Monoclinic Gd4Co2In5 from first principles

The starting structure is that of Zr4Co2In5 (P2/m), with Zr replaced by Gd.

VASP relaxed the atoms and the lattice in PBE+U, with PBE PAW potentials (Co, In_d, Gd), a 520 eV cutoff, Gaussian smearing of 0.1 eV, U = 6 eV on Gd f and 4×7×3 k-points along the computed cell's own vectors. The spins are collinear and spin–orbit coupling is left out, so no moment has an orbital part. An atom's moment is the part within a sphere round it, so the atoms' moments needn't add up to the cell's. In a test, such moments on V to Ni lay typically 0.2 to 0.4 μB from measured ordered moments. In a test, a search of spin orders like the one below ended with antiparallel spins for three in four known antiferromagnets, and with parallel ones for seven in eight ferromagnets.

Computing times, on virtual CPUs of a shared Intel Xeon server
Method | k-points | Work | Runs | Total CPU time
PBE+U (VASP) | 4×7×3 | 1 cell of 11 atoms, relaxed | 7 | 71 h
A total includes any relaxation, mostly from another method's geometry, and further runs for band edges, spin states, other properties or references, whose cells and meshes can differ.

The PBE+U formation energy is against the pure elements, each relaxed by the same method, and has no fitted corrections. In a test on known compounds, such values lay typically 0.05 eV per atom from measured enthalpies, and over 0.18 in one case of ten. It doesn't show whether the crystal is stable against other compounds.

The crystal is monoclinic, P2/m (No. 10), with a = 7.735 Å, b = 3.657 Å, c = 9.528 Å, β = 95.1°. These and the sites are of the conventional cell, and the computed one has 11 atoms.

Element | Site | Position | Spin moment in PBE+U (μB)
Co | 2m | 0.0650, 0, 0.6229 | −0.98
In | 2m | 0.5508, 0, 0.3244 | −0.01
In | 2m | 0.1695, 0, 0.1473 | −0.01
In | 1d | 1/2, 0, 0 | −0.01
Gd | 2n | 0.2205, 1/2, 0.4394 | 6.98
Gd | 2n | 0.8269, 1/2, 0.1589 | 7.00

Net spin moment of the 11-atom cell: PBE+U gives 27.71 μB
Formation energy: PBE+U gives −0.350 eV/atom
Volume: PBE+U gives 24.41 Å³ per atom

In PBE+U the state given has antiparallel spins that don't cancel, and no gap or one of under 0.1 eV. Its spins started with sizes of 2.5 μB on Co and 7 μB on Gd. The crystal was first relaxed from a start with the spin of Gd opposed to those of the 3d metals, and two other patterns of signs were then tried at that geometry. The first state is the one given. The nearest other had antiparallel spins that cancel, and lay within 1 meV per atom of Co or Gd of it, above or below. So small a difference leaves the true order open. The relaxation kept the symmetry of the atoms and their starting spins. Any distortions of under 0.02 Å were then averaged out.